Relaxed structures: CuAlS2

In CuAlS2, one Al atom in 8 was replaced by Ti, Co or As. All runs used one cell of 32 atoms, in which the atoms and the lattice relaxed.

CuAlS2 (I-42d), relaxed in r2SCAN+rVV10:
{"group": "I-42d", "cell": {"a": 5.277, "c": 10.449}, "sites": [["Al", "4b", 0, 0, 0.5], ["Cu", "4a", 0, 0, 0], ["S", "8d", 0.244, 0.75, 0.625]]}

Ti substituting for Al in CuAlS2 (I-42d), 1 in 8, spin-polarized, relaxed in r2SCAN:
{"group": "I-4", "cell": {"a": 7.482, "c": 21.17}, "sites": [["Al", "2a", 0, 0, 0], ["Al", "2b", 0, 0, 0.5], ["Al", "2c", 0, 0.5, 0.25], ["Al", "8g", 0.2451, 0.253, 0.3763], ["Cu", "4e", 0, 0, 0.2513], ["Cu", "4f", 0, 0.5, 0.5029], ["Cu", "8g", 0.2489, 0.7497, 0.3756], ["S", "8g", 0.0011, 0.25, 0.4395], ["S", "8g", 0.0031, 0.7465, 0.1877], ["S", "8g", 0.0048, 0.7538, 0.6838], ["S", "8g", 0.0048, 0.2443, 0.9369], ["Ti", "2d", 0, 0.5, 0.75]]}

Ti substituting for Al in CuAlS2 (I-42d), 1 in 8, spin-polarized, relaxed in PBEsol:
{"group": "I-4", "cell": {"a": 7.423, "c": 21.096}, "sites": [["Al", "2a", 0, 0, 0], ["Al", "2b", 0, 0, 0.5], ["Al", "2c", 0, 0.5, 0.25], ["Al", "8g", 0.2454, 0.2524, 0.3761], ["Cu", "4e", 0, 0, 0.2512], ["Cu", "4f", 0, 0.5, 0.5025], ["Cu", "8g", 0.2488, 0.7493, 0.3753], ["S", "8g", 0.0007, 0.7493, 0.1878], ["S", "8g", 0.0017, 0.7478, 0.4392], ["S", "8g", 0.0019, 0.2471, 0.9368], ["S", "8g", 0.0021, 0.7545, 0.6847], ["Ti", "2d", 0, 0.5, 0.75]]}

Ti substituting for Al in CuAlS2 (I-42d), 1 in 8, spin-polarized, relaxed in r2SCAN+rVV10:
{"group": "I-4", "cell": {"a": 7.454, "c": 21.122}, "sites": [["Al", "2a", 0, 0, 0], ["Al", "2b", 0, 0, 0.5], ["Al", "2c", 0, 0.5, 0.25], ["Al", "8g", 0.245, 0.2531, 0.3763], ["Cu", "4e", 0, 0, 0.2513], ["Cu", "4f", 0, 0.5, 0.503], ["Cu", "8g", 0.2489, 0.7494, 0.3756], ["S", "8g", 0.0006, 0.2505, 0.4395], ["S", "8g", 0.0026, 0.747, 0.1877], ["S", "8g", 0.0043, 0.7542, 0.6838], ["S", "8g", 0.0043, 0.2446, 0.9368], ["Ti", "2d", 0, 0.5, 0.75]]}

Ti substituting for Al in CuAlS2 (I-42d), 1 in 8, spin-polarized, relaxed in HSE06:
{"group": "I-4", "cell": {"a": 7.548, "c": 21.18}, "sites": [["Al", "2a", 0, 0, 0], ["Al", "2b", 0, 0, 0.5], ["Al", "2c", 0, 0.5, 0.25], ["Al", "8g", 0.2451, 0.2534, 0.3765], ["Cu", "4e", 0, 0, 0.2507], ["Cu", "4f", 0, 0.5, 0.5028], ["Cu", "8g", 0.2489, 0.2509, 0.1243], ["S", "8g", 0.0034, 0.2475, 0.4395], ["S", "8g", 0.0054, 0.744, 0.1876], ["S", "8g", 0.0072, 0.2419, 0.937], ["S", "8g", 0.0074, 0.7512, 0.6837], ["Ti", "2d", 0, 0.5, 0.75]]}

Co substituting for Al in CuAlS2 (I-42d), 1 in 8, spin-polarized, relaxed in r2SCAN:
{"group": "I-4", "cell": {"a": 7.466, "c": 21.009}, "sites": [["Al", "2a", 0, 0, 0], ["Al", "2b", 0, 0, 0.5], ["Al", "2c", 0, 0.5, 0.25], ["Al", "8g", 0.2468, 0.7507, 0.6259], ["Co", "2d", 0, 0.5, 0.75], ["Cu", "4e", 0, 0, 0.2537], ["Cu", "4f", 0, 0.5, 0.5011], ["Cu", "8g", 0.2469, 0.2476, 0.6252], ["S", "8g", 0.0011, 0.7461, 0.6874], ["S", "8g", 0.0032, 0.2461, 0.937], ["S", "8g", 0.0032, 0.7478, 0.1877], ["S", "8g", 0.0039, 0.2483, 0.4381]]}

Co substituting for Al in CuAlS2 (I-42d), 1 in 8, spin-polarized, relaxed in PBEsol:
{"group": "I-4", "cell": {"a": 7.399, "c": 20.882}, "sites": [["Al", "2a", 0, 0, 0], ["Al", "2b", 0, 0, 0.5], ["Al", "2c", 0, 0.5, 0.25], ["Al", "8g", 0.2451, 0.7489, 0.6268], ["Co", "2d", 0, 0.5, 0.75], ["Cu", "4e", 0, 0, 0.2544], ["Cu", "4f", 0, 0.5, 0.5002], ["Cu", "8g", 0.2466, 0.2474, 0.6256], ["S", "8g", 0, 0.2495, 0.9371], ["S", "8g", 0.0007, 0.7513, 0.188], ["S", "8g", 0.002, 0.2498, 0.4372], ["S", "8g", 0.0028, 0.2577, 0.6895]]}

Co substituting for Al in CuAlS2 (I-42d), 1 in 8, spin-polarized, relaxed in r2SCAN+rVV10:
{"group": "I-4", "cell": {"a": 7.438, "c": 20.958}, "sites": [["Al", "2a", 0, 0, 0], ["Al", "2b", 0, 0, 0.5], ["Al", "2c", 0, 0.5, 0.25], ["Al", "8g", 0.2467, 0.7505, 0.626], ["Co", "2d", 0, 0.5, 0.75], ["Cu", "4e", 0, 0, 0.2536], ["Cu", "4f", 0, 0.5, 0.501], ["Cu", "8g", 0.2471, 0.2476, 0.6252], ["S", "8g", 0.0005, 0.7461, 0.6876], ["S", "8g", 0.0026, 0.2465, 0.937], ["S", "8g", 0.0027, 0.7483, 0.1877], ["S", "8g", 0.0036, 0.2487, 0.438]]}

Co substituting for Al in CuAlS2 (I-42d), 1 in 8, spin-polarized, relaxed in HSE06:
{"group": "I-4", "cell": {"a": 7.527, "c": 21.101}, "sites": [["Al", "2a", 0, 0, 0], ["Al", "2b", 0, 0, 0.5], ["Al", "2c", 0, 0.5, 0.25], ["Al", "8g", 0.2474, 0.2483, 0.375], ["Co", "2d", 0, 0.5, 0.75], ["Cu", "4e", 0, 0, 0.2533], ["Cu", "4f", 0, 0.5, 0.5018], ["Cu", "8g", 0.2483, 0.7517, 0.3753], ["S", "8g", 0.0039, 0.7479, 0.686], ["S", "8g", 0.0052, 0.2468, 0.4387], ["S", "8g", 0.0058, 0.7449, 0.1876], ["S", "8g", 0.006, 0.2431, 0.9369]]}

As substituting for Al in CuAlS2 (I-42d), 1 in 8, relaxed in r2SCAN:
{"group": "I-4", "cell": {"a": 7.521, "c": 21.143}, "sites": [["Al", "2a", 0, 0, 0], ["Al", "2b", 0, 0, 0.5], ["Al", "2c", 0, 0.5, 0.25], ["Al", "8g", 0.2446, 0.2524, 0.3768], ["As", "2d", 0, 0.5, 0.75], ["Cu", "4e", 0, 0, 0.25], ["Cu", "4f", 0, 0.5, 0.5038], ["Cu", "8g", 0.2462, 0.2529, 0.1237], ["S", "8g", 0.0017, 0.7655, 0.6813], ["S", "8g", 0.0024, 0.2512, 0.4405], ["S", "8g", 0.0046, 0.2434, 0.9366], ["S", "8g", 0.005, 0.7459, 0.1875]]}

As substituting for Al in CuAlS2 (I-42d), 1 in 8, relaxed in PBEsol:
{"group": "I-4", "cell": {"a": 7.462, "c": 21.089}, "sites": [["Al", "2a", 0, 0, 0], ["Al", "2b", 0, 0, 0.5], ["Al", "2c", 0, 0.5, 0.25], ["Al", "8g", 0.2449, 0.252, 0.3767], ["As", "2d", 0, 0.5, 0.75], ["Cu", "4e", 0, 0, 0.2498], ["Cu", "4f", 0, 0.5, 0.5038], ["Cu", "8g", 0.2452, 0.2532, 0.1236], ["S", "8g", 0, 0.7463, 0.4404], ["S", "8g", 0.0011, 0.2329, 0.6816], ["S", "8g", 0.0016, 0.2461, 0.9365], ["S", "8g", 0.0026, 0.7486, 0.1876]]}

As substituting for Al in CuAlS2 (I-42d), 1 in 8, relaxed in r2SCAN+rVV10:
{"group": "I-4", "cell": {"a": 7.493, "c": 21.089}, "sites": [["Al", "2a", 0, 0, 0], ["Al", "2b", 0, 0, 0.5], ["Al", "2c", 0, 0.5, 0.25], ["Al", "8g", 0.2446, 0.2523, 0.3768], ["As", "2d", 0, 0.5, 0.75], ["Cu", "4e", 0, 0, 0.2498], ["Cu", "4f", 0, 0.5, 0.504], ["Cu", "8g", 0.2458, 0.2529, 0.1237], ["S", "8g", 0.0011, 0.7659, 0.6813], ["S", "8g", 0.0019, 0.2518, 0.4405], ["S", "8g", 0.0041, 0.2438, 0.9365], ["S", "8g", 0.0046, 0.7463, 0.1875]]}

As substituting for Al in CuAlS2 (I-42d), 1 in 8, relaxed in HSE06:
{"group": "I-4", "cell": {"a": 7.582, "c": 21.156}, "sites": [["Al", "2a", 0, 0, 0], ["Al", "2b", 0, 0, 0.5], ["Al", "2c", 0, 0.5, 0.25], ["Al", "8g", 0.2442, 0.2527, 0.3769], ["As", "2d", 0, 0.5, 0.75], ["Cu", "4e", 0, 0, 0.2495], ["Cu", "4f", 0, 0.5, 0.5037], ["Cu", "8g", 0.2458, 0.2521, 0.1236], ["S", "8g", 0.0041, 0.2485, 0.4404], ["S", "8g", 0.0047, 0.762, 0.6816], ["S", "8g", 0.0073, 0.7432, 0.1874], ["S", "8g", 0.0074, 0.2412, 0.9367]]}
